Computed properties of Zr2Sn (I4/mmm)

Zr2Sn was derived from Zr2Si (I4/mcm) by replacing Si by Sn, then relaxing it anew from a structure of space group I4/mmm.

How was it computed?
We optimised the atoms and lattice with plane-wave r2SCAN in VASP, keeping the symmetry. For comparison we relaxed it with PBEsol (VASP), the machine-learned potential PET-MAD-S 1.6 and OFR2 (VASP).

Computing times, on virtual CPUs of a shared Intel Xeon server
Method | k-points | One run
r2SCAN (VASP) | 9×9×9 | not given
r2SCAN (GPAW) | 9×9×9 | 12 min on 6 CPUs
PBEsol (VASP) | 9×9×9 | not given
OFR2 (VASP) | 9×9×9 | not given
PET-MAD-S 1.6 | n/a | under 1 s on 1 CPU
One run is the wall time to compute the 6-atom cell from scratch, at fixed geometry with those k-points, plus any analysis of its bands, orbitals and charges, which differs between methods.

OFR2 is an orbital-free form of r2SCAN, made for metals, which takes the density's Laplacian in place of the kinetic energy density. The density of states is a broadened average over interpolated bands, and can be 20% or more from the value at the Fermi level itself.

Where are the atoms?
data_Zr2Sn
_symmetry_space_group_name_H-M 'I4/mmm'
_symmetry_Int_Tables_number 139
_cell_length_a 4.118
_cell_length_b 4.118
_cell_length_c 16.164
_cell_angle_alpha 90
_cell_angle_beta 90
_cell_angle_gamma 90
loop_
_atom_site_label
_atom_site_fract_x
_atom_site_fract_y
_atom_site_fract_z
Sn1 0 0 0.3603
Zr1 0 0.5 0
Zr2 0 0 0.1776

What does the calculation predict?
Method | Formation energy (eV/atom) | Volume per atom (Å³) | Bulk modulus (GPa) | Density of states at E_F (states/eV per atom)
r2SCAN | −0.534 | 22.84 | n/a | 0.75
PBEsol | −0.548 | 22.12 | n/a | 0.68
PET-MAD-S 1.6 | −0.566 | 23.13 | 95 | n/a
OFR2 | −0.520 | 22.35 | n/a | 0.74

It has no band gap in r2SCAN, and the states at the Fermi level are mainly Zr d.

What is known of its stability?
At 0 K, PET-MAD-S 1.6 finds no imaginary vibration in a supercell of 24 atoms. In r2SCAN another structure, of space group P63/mmc, lies 7 meV/atom lower.